Relaxed structures from a DFT study of Ca on Si's site in Si2ON2 (Cmc21)

They can include metastable forms and reference structures, such as a clean host or a free molecule. Learned potentials proposed many of the starting structures, and made any amorphous part.

A periodic cell (CaN32O16Si31, charge -2), relaxed in DD-RSH-CAM:
80
Lattice="8.8846 -5.5009 0 -8.8846 -5.5009 0 0 -5.5009 -9.712" pbc="T T T"
Si -3.042 -12.891 -9.702
Si 1.61 -10.255 -9.709
Si -1.571 -10.2 -9.683
Si -2.803 -7.398 -9.711
O -4.581 -12.473 -9.6
Si 7.055 -10.056 -9.593
O 0.018 -9.99 -9.477
O -0.54 -14.873 -9.073
N 2.01 -11.742 -8.964
N 2.552 -9.034 -8.972
N -2.042 -11.688 -8.931
N 6.905 -11.647 -8.904
N -2.452 -8.912 -8.923
N 5.907 -8.933 -8.945
N -5.956 -8.846 -8.891
N 1.76 -6.422 -8.936
Si 1.602 -11.897 -7.306
Si -1.553 -11.842 -7.29
Si -5.869 -9.094 -7.287
Si 2.813 -9.101 -7.277
Si 1.551 -6.35 -7.322
Si -1.573 -6.264 -7.254
Si -2.803 -9.065 -7.238
Si 5.883 -9.041 -7.238
O 0.013 -12.161 -7.129
O -0.026 -6.493 -6.921
O -4.325 -9.386 -6.846
O 4.355 -9.328 -6.846
N -6.825 -10.364 -6.558
N -2.476 -13.057 -6.508
N 2.503 -13.126 -6.523
N 1.935 -10.38 -6.549
N -1.87 -10.321 -6.511
N 6.819 -10.295 -6.5
N -2.429 -7.558 -6.493
N 2.408 -7.613 -6.524
Si 1.625 -10.238 -4.862
Si -6.011 -7.511 -4.882
Si 2.891 -7.467 -4.902
Si -1.565 -4.668 -4.868
Si 1.606 -4.746 -4.911
Si -1.514 -10.17 -4.836
Si -2.853 -7.426 -4.84
Si 6.047 -7.4 -4.838
O 4.466 -7.144 -4.67
O 0.023 -4.466 -4.716
O 0.055 -9.912 -4.606
O -4.434 -7.22 -4.63
N 1.929 -11.796 -4.203
N 2.572 -8.97 -4.176
N -1.966 -11.64 -4.056
N -6.408 -9.004 -4.115
N -2.4 -8.906 -4.07
N 6.519 -8.877 -4.078
N 1.985 -6.235 -4.106
N -2.004 -6.144 -4.068
Si 2.968 -9.124 -2.505
Si -7.237 -6.357 -2.506
Si -2.877 -9.065 -2.421
Si 1.587 -6.403 -2.439
Si -1.585 -6.334 -2.408
Si 7.359 -6.265 -2.385
Si 2.845 -3.638 -2.446
Si -2.755 -3.531 -2.419
O -4.449 -9.373 -2.276
O 4.562 -9.218 -2.27
O 0.047 -11.99 -2.232
O -0.009 -6.649 -2.249
N 2.203 -10.438 -1.969
N -6.484 -7.682 -1.698
N 2.465 -7.66 -1.669
N 1.979 -4.908 -1.672
N -2.018 -10.304 -1.605
N -2.521 -7.563 -1.64
N 6.576 -7.581 -1.629
N -1.934 -4.827 -1.642
Ca 1.274 -9.932 -0.092
Si 3.014 -7.44 -0.01
O 4.552 -6.932 0
Si 2.752 -1.957 -0.011

A periodic cell (CaN32O16Si31, charge -1, net moment 1 μB), relaxed in DD-RSH-CAM:
80
Lattice="8.8846 -5.5009 0 -8.8846 -5.5009 0 0 -5.5009 -9.712" pbc="T T T"
Si -3.013 -12.88 -9.681
Si -1.568 -10.2 -9.674
O -4.567 -12.46 -9.557
Si 7.042 -10.125 -9.52
O 0.019 -9.978 -9.482
N 2.018 -11.725 -8.976
N 2.491 -8.972 -8.982
N 1.809 -6.3 -8.997
O -0.506 -15.206 -8.851
N -2.024 -11.687 -8.917
N 6.757 -11.685 -8.865
N -6.169 -8.891 -8.924
N -2.455 -8.933 -8.912
N 5.98 -8.907 -8.924
Si 1.604 -11.88 -7.316
Si -1.552 -11.834 -7.269
Si -5.937 -9.086 -7.325
Si 2.809 -9.073 -7.287
Si -1.615 -6.282 -7.255
Si 1.53 -6.306 -7.288
Si -2.828 -9.076 -7.231
Si 5.904 -9.034 -7.215
O 0.018 -12.138 -7.129
O -0.04 -6.564 -7.059
O -4.375 -9.373 -6.941
O 4.354 -9.297 -6.892
N 1.936 -10.356 -6.569
N -2.453 -13.059 -6.485
N 2.502 -13.113 -6.536
N -6.846 -10.358 -6.549
N -1.904 -10.328 -6.484
N 6.802 -10.316 -6.475
N -2.429 -7.583 -6.467
N 2.416 -7.575 -6.542
Si 1.627 -10.23 -4.884
Si -6.007 -7.505 -4.895
Si 2.913 -7.459 -4.906
Si -1.567 -4.678 -4.856
Si 1.608 -4.745 -4.895
Si -1.51 -10.161 -4.817
Si -2.855 -7.436 -4.819
Si 6.073 -7.389 -4.815
O 4.485 -7.134 -4.67
O 0.026 -4.496 -4.713
O 0.064 -9.887 -4.608
O -4.437 -7.224 -4.619
N 1.923 -11.789 -4.213
N 2.594 -8.976 -4.192
N -6.394 -9.005 -4.123
N 6.554 -8.867 -4.069
N 1.99 -6.241 -4.107
N -2.008 -6.149 -4.055
N -1.93 -11.635 -4.019
N -2.398 -8.908 -4.035
Si 3.036 -9.135 -2.53
Si -7.173 -6.337 -2.512
Si 2.863 -3.661 -2.462
Si -2.863 -9.065 -2.385
Si 1.574 -6.416 -2.448
Si -1.594 -6.329 -2.401
Si 7.409 -6.243 -2.35
Si -2.699 -3.507 -2.414
O 4.613 -9.1 -2.275
O 0.113 -11.858 -2.167
O -4.436 -9.392 -2.24
O -0.019 -6.67 -2.233
N 2.397 -10.494 -1.933
N -6.472 -7.698 -1.71
N 2.394 -7.714 -1.677
N 1.982 -4.919 -1.684
N -1.961 -10.276 -1.553
N -2.524 -7.553 -1.618
N 6.653 -7.574 -1.601
N -1.929 -4.826 -1.633
Ca 1.032 -9.623 -0.466
O 4.503 -7.06 -0.055
Si 2.813 -1.971 -0.068
Si 2.958 -7.483 -0.02
Si 1.598 -4.75 -0.015
Si -2.837 -1.947 -0.002

A periodic cell (CaN32O16Si31, net moment 2 μB), relaxed in DD-RSH-CAM:
80
Lattice="8.8846 -5.5009 0 -8.8846 -5.5009 0 0 -5.5009 -9.712" pbc="T T T"
Si -2.919 -12.95 -9.675
Si -1.547 -10.238 -9.678
Si -2.806 -7.505 -9.695
O 4.515 -12.66 -9.61
O -4.459 -12.513 -9.566
Si 7.151 -10.226 -9.531
O 0.025 -9.942 -9.486
O -0.308 -15.343 -9.056
N 2.005 -11.677 -8.972
N 2.517 -8.929 -8.969
N 2.436 -14.271 -8.917
N 6.82 -11.754 -8.856
N -1.942 -11.741 -8.924
N -2.449 -8.994 -8.92
N 6.126 -8.972 -8.917
N 1.815 -6.424 -8.944
Si -1.549 -11.864 -7.255
Si 1.603 -11.816 -7.286
Si -6.006 -9.063 -7.279
Si -2.852 -9.118 -7.253
Si 2.834 -9.034 -7.272
Si 1.511 -6.297 -7.282
Si 5.941 -9.082 -7.22
Si -1.604 -6.342 -7.226
O 0.032 -12.114 -7.094
O -4.439 -9.387 -7.114
O -0.039 -6.584 -6.964
O 4.38 -9.301 -6.927
N -2.432 -13.107 -6.481
N 2.498 -13.069 -6.528
N -1.961 -10.37 -6.482
N 6.823 -10.361 -6.47
N -6.902 -10.316 -6.545
N 1.948 -10.31 -6.545
N -2.454 -7.639 -6.469
N 2.427 -7.548 -6.516
Si 1.616 -10.187 -4.856
Si -5.999 -7.438 -4.863
Si 2.907 -7.423 -4.886
Si 1.588 -4.683 -4.881
Si -1.534 -10.205 -4.822
Si -2.846 -7.475 -4.815
Si 6.056 -7.434 -4.819
Si -1.571 -4.705 -4.842
O 4.481 -7.136 -4.656
O 0.011 -4.45 -4.661
O 0.037 -9.904 -4.618
O -4.419 -7.213 -4.62
N 1.996 -11.698 -4.138
N -6.398 -8.943 -4.114
N 2.547 -8.92 -4.146
N 6.475 -8.931 -4.063
N -1.954 -6.207 -4.056
N 2.006 -6.17 -4.109
N -1.943 -11.684 -4.037
N -2.416 -8.954 -4.034
Si 2.971 -9.119 -2.485
Si 1.637 -6.302 -2.46
Si 2.891 -3.565 -2.454
Si -2.841 -9.12 -2.381
Si -1.549 -6.358 -2.404
Si -7.242 -6.262 -2.434
Si 7.385 -6.329 -2.375
Si -2.772 -3.583 -2.405
O 0.066 -12.08 -2.237
O -4.421 -9.367 -2.211
O 4.541 -9.299 -2.209
O 0.054 -6.696 -2.186
N 2.031 -10.286 -1.82
N -6.372 -7.578 -1.712
N 2.503 -7.578 -1.696
N 1.985 -4.819 -1.677
N -1.925 -10.339 -1.573
N -2.386 -7.636 -1.602
N 6.549 -7.621 -1.619
N -1.919 -4.872 -1.637
Ca 0.509 -8.844 -0.945
Si 2.887 -1.926 -0.057
Si 2.963 -7.363 -0.043
Si 1.599 -4.668 -0.008

A periodic cell (CaN32O16Si31, charge +1, net moment 3 μB), relaxed in DD-RSH-CAM:
80
Lattice="8.8846 -5.5009 0 -8.8846 -5.5009 0 0 -5.5009 -9.712" pbc="T T T"
Si -2.9 -12.917 -9.689
Si -1.536 -10.238 -9.686
Si -2.824 -7.543 -9.706
O 4.505 -12.692 -9.586
Si 7.025 -10.289 -9.59
O -4.454 -12.565 -9.534
O 0.028 -9.945 -9.488
O -0.435 -15.253 -8.967
N 2.012 -11.669 -8.962
N 2.497 -8.921 -8.961
N 1.825 -6.338 -8.954
N 2.374 -14.264 -8.905
N 6.829 -11.779 -8.875
N -1.934 -11.737 -8.922
N -2.443 -9.007 -8.921
N 6.237 -8.95 -8.903
Si 1.608 -11.809 -7.278
Si -6.012 -9.059 -7.272
Si -2.855 -9.127 -7.256
Si 2.842 -9.041 -7.272
Si 1.546 -6.31 -7.265
Si -1.54 -11.858 -7.25
Si 5.972 -9.084 -7.189
Si -1.595 -6.365 -7.223
O 0.037 -12.115 -7.094
O -4.443 -9.388 -7.146
O 4.406 -9.32 -6.999
O -0.022 -6.599 -7.023
N -2.421 -13.107 -6.478
N 2.504 -13.064 -6.522
N -1.962 -10.372 -6.48
N 6.849 -10.374 -6.477
N -6.899 -10.32 -6.537
N 1.958 -10.309 -6.532
N -2.456 -7.643 -6.476
N 2.463 -7.551 -6.513
Si -5.998 -7.433 -4.854
Si 2.923 -7.423 -4.878
Si 1.6 -4.681 -4.871
Si -1.526 -10.204 -4.824
Si 1.621 -10.18 -4.846
Si -2.849 -7.472 -4.82
Si 6.063 -7.435 -4.816
Si -1.556 -4.708 -4.84
O 0.02 -4.454 -4.654
O 0.039 -9.889 -4.608
O -4.416 -7.202 -4.615
O 4.494 -7.133 -4.648
N 1.987 -11.697 -4.129
N -6.391 -8.938 -4.107
N 2.565 -8.919 -4.144
N 6.472 -8.94 -4.07
N -1.946 -6.21 -4.064
N 2.021 -6.169 -4.107
N -1.929 -11.689 -4.041
N -2.42 -8.956 -4.042
Si 2.964 -9.118 -2.483
Si 1.648 -6.293 -2.462
Si -2.853 -9.107 -2.402
Si -1.539 -6.353 -2.416
Si 7.385 -6.359 -2.391
Si -7.249 -6.255 -2.428
Si -2.785 -3.6 -2.415
Si 2.888 -3.553 -2.446
O 0.059 -12.076 -2.2
O -4.42 -9.356 -2.187
O 4.53 -9.315 -2.195
O 0.061 -6.7 -2.191
N 1.988 -10.26 -1.818
N -6.375 -7.565 -1.698
N 2.489 -7.58 -1.686
N 1.992 -4.815 -1.673
N -1.933 -10.347 -1.587
N -2.371 -7.638 -1.606
N 6.528 -7.63 -1.63
N -1.919 -4.876 -1.642
Ca 0.459 -8.81 -1.047
Si 2.944 -7.368 -0.033
Si 1.601 -4.668 -0.007
Si 2.873 -1.926 -0.042

A periodic cell (CaN32O16Si31, charge +3, net moment 1 μB), relaxed in DD-RSH-CAM:
80
Lattice="8.8846 -5.5009 0 -8.8846 -5.5009 0 0 -5.5009 -9.712" pbc="T T T"
Si -2.995 -12.943 -9.679
Si 1.592 -10.305 -9.706
Si -1.572 -10.227 -9.702
Si 7.243 -10.203 -9.693
Ca -0.053 -13.227 -9.639
O 4.535 -12.726 -9.557
Si 2.851 -7.62 -9.626
O -0.144 -15.309 -9.507
O 0.025 -10.136 -9.47
O -4.557 -12.588 -9.418
N -6.233 -9.128 -9.169
N 1.992 -11.857 -8.966
N -2.579 -14.421 -8.93
N -2.009 -11.731 -8.941
N 6.875 -11.691 -8.928
N 2.478 -9.085 -8.881
N -2.377 -8.952 -8.932
O -0.008 -12.225 -7.271
Si -1.614 -11.853 -7.251
Si 1.594 -11.934 -7.259
Si -5.954 -9.206 -7.316
Si -2.794 -9.091 -7.277
Si -1.568 -6.341 -7.302
O -4.385 -9.387 -7.163
Si 2.89 -9.216 -7.203
Si 6.013 -9.11 -7.25
O 0.033 -6.672 -7.231
Si 1.589 -6.472 -7.217
O 4.451 -9.434 -7.001
N -6.837 -10.457 -6.578
N -2.477 -13.108 -6.494
N 1.989 -10.472 -6.465
N -1.933 -10.357 -6.496
N 6.945 -10.357 -6.522
N -6.439 -7.723 -6.538
N 2.463 -7.711 -6.475
N -2.409 -7.61 -6.505
Si -2.847 -7.464 -4.856
Si -1.549 -4.714 -4.864
Si 1.601 -4.729 -4.887
Si 1.586 -10.262 -4.794
Si -1.558 -10.203 -4.82
Si -5.999 -7.484 -4.838
Si 2.903 -7.494 -4.825
Si 6.049 -7.458 -4.823
O -4.432 -7.206 -4.697
O 0.038 -4.478 -4.701
O 0.026 -9.954 -4.621
O 4.461 -7.217 -4.601
N -1.943 -11.702 -4.072
N -6.431 -8.97 -4.08
N 2.485 -8.99 -4.052
N 6.484 -8.952 -4.087
N -2.46 -8.947 -4.063
N -1.96 -6.206 -4.082
N 1.974 -6.229 -4.118
N 2.049 -11.708 -3.965
Si 1.568 -6.333 -2.473
Si -2.903 -9.087 -2.41
Si 3.004 -9.017 -2.445
Si -1.602 -6.344 -2.428
Si 7.328 -6.28 -2.404
Si -2.752 -3.57 -2.428
Si 2.824 -3.593 -2.412
Si -7.275 -6.315 -2.295
O 4.543 -9.269 -2.192
O -4.492 -9.232 -2.175
O 0.042 -11.835 -2.142
O 0 -6.67 -2.131
N 2.464 -7.581 -1.69
N -1.937 -4.859 -1.651
N 1.978 -4.879 -1.655
N -2.11 -10.362 -1.633
N -2.462 -7.594 -1.601
N 6.571 -7.615 -1.648
N -6.528 -7.633 -1.529
N 2.279 -10.286 -1.407
Si 3.015 -7.457 -0.098
N -6.566 -4.702 -0.121
Si -2.757 -1.972 -0.009
